Relaxed structures: AgSnAsTe3

The amount of Si in AgSnAsTe3 was varied, by putting it in place of one As atom in cells of 48 and 24 atoms. In each cell the atoms and the lattice relaxed.

AgSnAsTe3 (P21/m), relaxed in PBEsol (our DFT code):
{"group": "P2_1/m", "cell": {"a": 8.27, "b": 4.196, "c": 9.522, "beta": 101.92}, "sites": [["Ag", "2e", 0.0701, 0.75, 0.0897], ["As", "2e", 0.325, 0.25, 0.3727], ["Sn", "2e", 0.1964, 0.75, 0.7834], ["Te", "2e", 0.0979, 0.75, 0.3824], ["Te", "2e", 0.2833, 0.25, 0.0296], ["Te", "2e", 0.4318, 0.25, 0.6601]]}

AgSnAsTe3 (P21/m), relaxed in SCAN+rVV10 (VASP):
{"group": "P2_1/m", "cell": {"a": 8.44, "b": 4.179, "c": 9.666, "beta": 102.08}, "sites": [["Ag", "2e", 0.0703, 0.75, 0.088], ["As", "2e", 0.32, 0.25, 0.3794], ["Sn", "2e", 0.2066, 0.75, 0.782], ["Te", "2e", 0.0985, 0.75, 0.3758], ["Te", "2e", 0.2785, 0.25, 0.0216], ["Te", "2e", 0.4325, 0.25, 0.6587]]}

Si substituting for As in AgSnAsTe3 (P21/m), 12.5% Si, relaxed in r2SCAN (our DFT code):
48
Lattice="7.0186 0 9.599 -8.8948 8.2985 -0.0241 -8.8948 -8.2985 -0.0241" pbc="T T T"
Te -6.576 -3.108 0.083
Te -15.471 1.033 0.059
Te -6.549 1.037 0.092
Te -6.549 5.186 0.092
Ag -8.501 -5.187 0.867
Ag -8.5 -1.031 0.909
Ag -8.488 3.112 0.894
Ag -8.5 7.255 0.909
Sn -11.183 -3.119 2.13
Sn -2.302 -3.109 2.123
Sn -11.197 1.034 2.099
Sn -2.289 1.044 2.154
Te -4.541 -5.187 3.127
Te -13.355 -1.028 3.189
Te -4.46 -1.046 3.213
Te -4.427 3.112 3.248
As -6.779 -7.236 3.725
Te -8.637 -5.187 3.654
As -6.779 -3.137 3.725
Te 0.274 -1.064 3.715
Te -8.621 -1.01 3.691
As -6.773 1.032 3.741
Te -8.609 3.112 3.674
As -6.773 5.192 3.741
Si -4.106 -5.187 5.682
As -3.976 -1.09 5.813
As -3.976 7.314 5.813
Te -2.254 -3.245 5.884
Te -2.125 0.996 5.907
Te -11.149 1.17 5.859
As -3.961 3.112 5.851
Te -2.125 5.228 5.907
Te -6.262 -3.185 6.327
Te -6.271 1.026 6.338
Te -6.271 5.198 6.338
Te 2.633 1.11 6.351
Sn -8.477 -1.059 7.438
Sn -8.447 3.112 7.391
Sn 0.408 3.112 7.435
Sn 0.418 -1.016 7.462
Ag -2.269 -7.277 8.663
Ag -2.269 -3.096 8.663
Ag -2.265 1.028 8.683
Ag -2.265 5.196 8.683
Te -4.177 3.112 9.436
Te -4.211 -5.187 9.485
Te -4.209 -1.043 9.465
Te 4.686 -1.032 9.489

Si substituting for As in AgSnAsTe3 (P21/m), 12.5% Si, relaxed in PBEsol (our DFT code):
48
Lattice="6.5148 0 9.1987 -8.3616 8.3419 0.0539 -8.3616 -8.3419 0.0539" pbc="T T T"
Te -6.066 -3.102 0.342
Te -6.084 1.053 0.3
Te -6.084 5.204 0.3
Te -14.428 1.016 0.396
Ag -7.939 -5.214 0.884
Ag -7.972 -1.022 0.942
Ag -7.973 3.128 0.902
Ag -7.972 7.279 0.942
Sn -2.027 -3.099 2.02
Sn -2.063 1.058 2.024
Sn -10.425 -3.143 2.078
Sn -10.388 1.014 2.074
Te -4.252 -1.062 3.125
Te -4.238 3.128 3.131
Te -4.305 -5.214 3.157
Te -12.614 -1.024 3.179
As -6.321 -7.259 3.52
As -6.321 -3.168 3.52
As -6.339 1.035 3.518
As -6.339 5.222 3.518
Te -8.25 -5.214 3.637
Te 0.118 -1.078 3.624
Te -8.219 3.128 3.638
Te -8.244 -1.007 3.678
Te -2.063 -3.25 5.654
Te -1.977 0.997 5.664
Te -10.425 1.165 5.708
Te -1.977 5.259 5.664
Si -3.94 -5.214 5.792
As -3.856 -1.101 5.778
As -3.887 3.128 5.801
As -3.856 7.357 5.778
Te 2.408 1.103 6.14
Te -5.954 -3.189 6.194
Te -5.93 1.041 6.167
Te -5.93 5.216 6.167
Sn 0.194 -0.993 7.228
Sn 0.191 3.128 7.168
Sn -8.168 -1.093 7.282
Sn -8.13 3.128 7.291
Ag -2.183 -7.336 8.393
Ag -2.183 -3.091 8.393
Ag -2.255 1.038 8.404
Ag -2.255 5.218 8.404
Te -4.066 -5.214 8.938
Te 4.233 -1.023 8.937
Te -4.128 -1.062 8.991
Te -4.122 3.128 8.968

Si substituting for As in AgSnAsTe3 (P21/m), 12.5% Si, relaxed in r2SCAN+rVV10 (our DFT code):
48
Lattice="6.6694 0 9.3899 -8.5918 8.3187 0.0785 -8.5918 -8.3187 0.0785" pbc="T T T"
Te -6.263 -3.103 0.246
Te -6.259 1.049 0.23
Te -6.259 5.19 0.23
Te -14.855 1.023 0.325
Ag -8.168 -5.199 0.93
Ag -8.187 3.12 0.942
Ag -8.184 -1.022 0.98
Ag -8.184 7.261 0.98
Sn -2.232 -3.101 2.08
Sn -2.234 1.051 2.117
Sn -10.826 -3.131 2.196
Sn -10.824 1.021 2.158
Te -4.452 -5.199 3.183
Te -4.369 -1.056 3.215
Te -4.343 3.12 3.235
Te -12.961 -1.024 3.293
As -6.588 -7.247 3.712
Te -8.463 -5.199 3.7
As -6.588 -3.151 3.712
Te 0.134 -1.077 3.659
Te -8.458 -1.002 3.738
As -6.602 1.035 3.716
Te -8.442 3.12 3.698
As -6.602 5.204 3.716
Si -4.012 -5.199 5.748
Te -2.156 -3.251 5.843
As -3.888 -1.095 5.82
As -3.888 7.334 5.82
Te -2.042 0.992 5.858
Te -10.748 1.172 5.921
As -3.921 3.12 5.854
Te -2.042 5.247 5.858
Te -6.11 -3.189 6.329
Te -6.095 1.039 6.314
Te 2.482 1.11 6.25
Te -6.095 5.2 6.314
Sn 0.295 3.12 7.327
Sn 0.306 -0.994 7.391
Sn -8.244 3.12 7.447
Sn -8.285 -1.086 7.47
Ag -2.306 -7.308 8.604
Ag -2.306 -3.091 8.604
Ag -2.342 1.028 8.61
Ag -2.342 5.211 8.61
Te 4.333 -1.026 9.234
Te -4.226 -5.199 9.319
Te -4.259 -1.054 9.312
Te -4.239 3.12 9.277

Si substituting for As in AgSnAsTe3 (P21/m), 12.5% Si, relaxed in HSE06 (our DFT code):
48
Lattice="6.9791 0 9.5681 -8.8249 8.2752 -0.0385 -8.8249 -8.2752 -0.0385" pbc="T T T"
Te -15.343 1.034 0.034
Te -6.518 -3.103 0.072
Te -6.487 1.034 0.072
Te -6.487 5.173 0.072
Ag -8.427 -5.172 0.882
Ag -8.414 -1.028 0.914
Ag -8.401 3.103 0.895
Ag -8.414 7.234 0.914
Sn -11.066 -3.114 2.117
Sn -2.247 -3.094 2.118
Sn -11.072 1.026 2.08
Sn -2.241 1.045 2.155
Te -4.524 -5.172 3.12
Te -4.433 -1.051 3.229
Te -13.258 -1.018 3.191
Te -4.397 3.103 3.255
As -6.704 -7.215 3.662
Te -8.566 -5.172 3.671
As -6.704 -3.129 3.662
Te 0.276 -1.065 3.739
Te -8.549 -1.004 3.701
As -6.708 1.03 3.686
Te -8.54 3.103 3.68
As -6.708 5.176 3.686
Si -4.094 -5.172 5.659
Te -2.224 -3.238 5.827
As -3.936 -1.087 5.814
Te -2.099 0.99 5.832
Te -11.049 1.17 5.789
As -3.933 3.103 5.843
Te -2.099 5.217 5.832
As -3.936 7.293 5.814
Te -6.18 -3.183 6.253
Te -6.192 1.03 6.266
Te 2.644 1.114 6.292
Te -6.192 5.177 6.266
Sn -8.401 3.103 7.331
Sn -8.43 -1.05 7.387
Sn 0.395 -1.019 7.426
Sn 0.393 3.103 7.391
Ag -2.26 -7.249 8.605
Ag -2.26 -3.095 8.605
Ag -2.245 1.023 8.613
Ag -2.245 5.184 8.613
Te -4.181 -5.172 9.445
Te -4.169 -1.039 9.426
Te -4.13 3.103 9.389
Te 4.656 -1.03 9.464

Si substituting for As in AgSnAsTe3 (P21/m), 25% Si, relaxed in r2SCAN (our DFT code):
24
Lattice="0 -8.2908 0 8.7593 -4.1454 -0.0602 -1.9394 4.1454 9.6676" pbc="T T T"
Te 2.345 -7.274 0.064
Te 2.345 -3.089 0.064
Ag 0.439 -5.182 0.884
Ag 0.417 -1.036 0.919
Sn 6.488 -7.25 2.131
Sn 6.488 -3.113 2.131
Te 4.324 -5.182 3.144
Te 4.37 -1.036 3.271
As 2.059 -7.234 3.746
Te 0.183 -5.182 3.658
As 2.059 -3.129 3.746
Te 0.247 -1.036 3.699
Si 4.681 -5.182 5.709
As 4.797 -1.036 5.881
Te 6.541 -7.146 5.977
Te 6.541 -3.217 5.977
Te 2.583 -7.177 6.345
Te 2.583 -3.186 6.345
Sn 0.324 -5.182 7.463
Sn 0.276 -1.036 7.557
Ag 6.394 -7.249 8.746
Ag 6.394 -3.114 8.746
Te 4.508 -1.036 9.509
Te 4.455 -5.182 9.577

Si substituting for As in AgSnAsTe3 (P21/m), 25% Si, relaxed in PBEsol (our DFT code):
24
Lattice="0 -8.3402 0 8.2589 -4.1701 -0.1063 -1.8821 4.1701 9.2923" pbc="T T T"
Te 2.306 -7.301 0.238
Te 2.306 -3.124 0.238
Ag 0.425 -5.213 0.835
Ag 0.431 -1.043 0.846
Sn 6.216 -7.299 1.926
Sn 6.216 -3.126 1.926
Te 4.032 -5.213 3.084
Te 4.04 -1.043 3.09
As 1.987 -7.276 3.444
As 1.987 -3.149 3.444
Te 0.046 -5.213 3.56
Te 0.086 -1.043 3.563
Te 6.237 -7.216 5.642
Te 6.237 -3.21 5.642
Si 4.358 -5.213 5.72
As 4.406 -1.043 5.761
Te 2.371 -7.236 6.111
Te 2.371 -3.189 6.111
Sn 0.132 -5.213 7.233
Sn 0.165 -1.043 7.241
Ag 5.984 -7.303 8.373
Ag 5.984 -3.122 8.373
Te 4.101 -5.213 8.899
Te 4.095 -1.043 8.931

Si substituting for As in AgSnAsTe3 (P21/m), 25% Si, relaxed in r2SCAN+rVV10 (our DFT code):
24
Lattice="0 -8.3064 0 8.4903 -4.1532 -0.1439 -1.973 4.1532 9.5405" pbc="T T T"
Te 2.34 -7.29 0.115
Te 2.34 -3.093 0.115
Ag 0.455 -5.191 0.851
Ag 0.42 -1.038 0.878
Sn 6.27 -7.266 2
Sn 6.27 -3.117 2
Te 4.131 -5.191 3.065
Te 4.166 -1.038 3.177
As 1.952 -7.248 3.626
Te 0.06 -5.191 3.6
As 1.952 -3.135 3.626
Te 0.127 -1.038 3.635
Si 4.513 -5.191 5.635
Te 6.376 -7.167 5.823
Te 6.376 -3.216 5.823
As 4.591 -1.038 5.796
Te 2.458 -7.188 6.232
Te 2.458 -3.195 6.232
Sn 0.223 -5.191 7.383
Sn 0.216 -1.038 7.452
Ag 6.08 -7.259 8.572
Ag 6.08 -3.124 8.572
Te 4.193 -1.038 9.249
Te 4.159 -5.191 9.304

Si substituting for As in AgSnAsTe3 (P21/m), 25% Si, relaxed in SCAN+rVV10 (VASP):
24
Lattice="0 -8.3083 0 8.4099 -4.1541 -0.1524 -1.9649 4.1541 9.5133" pbc="T T T"
Te 2.308 -7.309 0.137
Te 2.308 -3.076 0.137
Ag 0.486 -5.193 0.82
Ag 0.415 -1.039 0.873
Sn 6.253 -7.273 1.991
Sn 6.253 -3.112 1.991
Te 4.095 -5.193 3.045
Te 4.127 -1.039 3.195
Te 0.063 -5.193 3.532
As 1.971 -7.257 3.558
As 1.971 -3.128 3.558
Te 0.138 -1.039 3.605
Si 4.433 -5.193 5.613
Te 6.306 -7.16 5.839
Te 6.306 -3.225 5.839
As 4.499 -1.039 5.835
Te 2.446 -7.173 6.178
Te 2.446 -3.213 6.178
Sn 0.192 -5.193 7.366
Sn 0.101 -1.039 7.459
Ag 5.985 -7.257 8.557
Ag 5.985 -3.128 8.557
Te 4.144 -1.039 9.199
Te 4.105 -5.193 9.268

Si substituting for As in AgSnAsTe3 (P21/m), 25% Si, relaxed in HSE06 (VASP):
24
Lattice="0 -8.2087 0 8.8247 -4.1043 0.0066 -1.8807 4.1043 9.5834" pbc="T T T"
Te 2.33 -7.201 0.073
Te 2.33 -3.06 0.073
Ag 0.43 -5.13 0.929
Ag 0.403 -1.026 0.964
Sn 6.569 -7.177 2.19
Sn 6.569 -3.084 2.19
Te 4.361 -5.13 3.137
Te 4.404 -1.026 3.302
As 2.122 -7.161 3.74
Te 0.247 -5.13 3.702
As 2.122 -3.1 3.74
Te 0.315 -1.026 3.748
Si 4.731 -5.13 5.689
Te 6.605 -7.068 5.912
Te 6.605 -3.193 5.912
As 4.886 -1.026 5.885
Te 2.654 -7.1 6.321
Te 2.654 -3.161 6.321
Sn 0.356 -5.13 7.382
Sn 0.348 -1.026 7.477
Ag 6.526 -7.17 8.679
Ag 6.526 -3.091 8.679
Te 4.648 -1.026 9.482
Te 4.588 -5.13 9.553
